Relaxed structures: Ti2CuAl

Hydrostatic pressure was applied to Ti2CuAl. The atoms and the lattice relaxed at each pressure.

Ti2CuAl (Pmmm), at 4 GPa, relaxed in r2SCAN (VASP):
{"group": "Pmmm", "cell": {"a": 2.839, "b": 3.91, "c": 10.498}, "sites": [["Al", "2q", 0, 0, 0.3677], ["Cu", "2q", 0, 0, 0.1211], ["Ti", "1f", 0.5, 0.5, 0], ["Ti", "1h", 0.5, 0.5, 0.5], ["Ti", "2t", 0.5, 0.5, 0.2369]]}

Ti2CuAl (Pmmm), at 4 GPa, relaxed in PBEsol (VASP):
{"group": "Pmmm", "cell": {"a": 2.813, "b": 3.891, "c": 10.432}, "sites": [["Al", "2q", 0, 0, 0.3674], ["Cu", "2q", 0, 0, 0.1208], ["Ti", "1f", 0.5, 0.5, 0], ["Ti", "1h", 0.5, 0.5, 0.5], ["Ti", "2t", 0.5, 0.5, 0.2367]]}

Ti2CuAl (Pmmm), at 8 GPa, relaxed in r2SCAN (VASP):
{"group": "Pmmm", "cell": {"a": 2.811, "b": 3.882, "c": 10.402}, "sites": [["Al", "2q", 0, 0, 0.3678], ["Cu", "2q", 0, 0, 0.1211], ["Ti", "1f", 0.5, 0.5, 0], ["Ti", "1h", 0.5, 0.5, 0.5], ["Ti", "2t", 0.5, 0.5, 0.237]]}

Ti2CuAl (Pmmm), at 8 GPa, relaxed in PBEsol (VASP):
{"group": "Pmmm", "cell": {"a": 2.784, "b": 3.863, "c": 10.338}, "sites": [["Al", "2q", 0, 0, 0.3675], ["Cu", "2q", 0, 0, 0.1209], ["Ti", "1f", 0.5, 0.5, 0], ["Ti", "1h", 0.5, 0.5, 0.5], ["Ti", "2t", 0.5, 0.5, 0.237]]}

Ti2CuAl (Pmmm), at 12 GPa, relaxed in r2SCAN (VASP):
{"group": "Pmmm", "cell": {"a": 2.786, "b": 3.857, "c": 10.315}, "sites": [["Al", "2q", 0, 0, 0.3679], ["Cu", "2q", 0, 0, 0.1212], ["Ti", "1f", 0.5, 0.5, 0], ["Ti", "1h", 0.5, 0.5, 0.5], ["Ti", "2t", 0.5, 0.5, 0.2372]]}

Ti2CuAl (Pmmm), at 12 GPa, relaxed in PBEsol (VASP):
{"group": "Pmmm", "cell": {"a": 2.758, "b": 3.839, "c": 10.252}, "sites": [["Al", "2q", 0, 0, 0.3676], ["Cu", "2q", 0, 0, 0.121], ["Ti", "1f", 0.5, 0.5, 0], ["Ti", "1h", 0.5, 0.5, 0.5], ["Ti", "2t", 0.5, 0.5, 0.2372]]}

Ti2CuAl (Pmmm), at 16 GPa, relaxed in r2SCAN (VASP):
{"group": "Pmmm", "cell": {"a": 2.762, "b": 3.834, "c": 10.234}, "sites": [["Al", "2q", 0, 0, 0.3679], ["Cu", "2q", 0, 0, 0.1212], ["Ti", "1f", 0.5, 0.5, 0], ["Ti", "1h", 0.5, 0.5, 0.5], ["Ti", "2t", 0.5, 0.5, 0.2373]]}

Ti2CuAl (Pmmm), at 16 GPa, relaxed in PBEsol (VASP):
{"group": "Pmmm", "cell": {"a": 2.733, "b": 3.819, "c": 10.173}, "sites": [["Al", "2q", 0, 0, 0.3677], ["Cu", "2q", 0, 0, 0.1211], ["Ti", "1f", 0.5, 0.5, 0], ["Ti", "1h", 0.5, 0.5, 0.5], ["Ti", "2t", 0.5, 0.5, 0.2375]]}
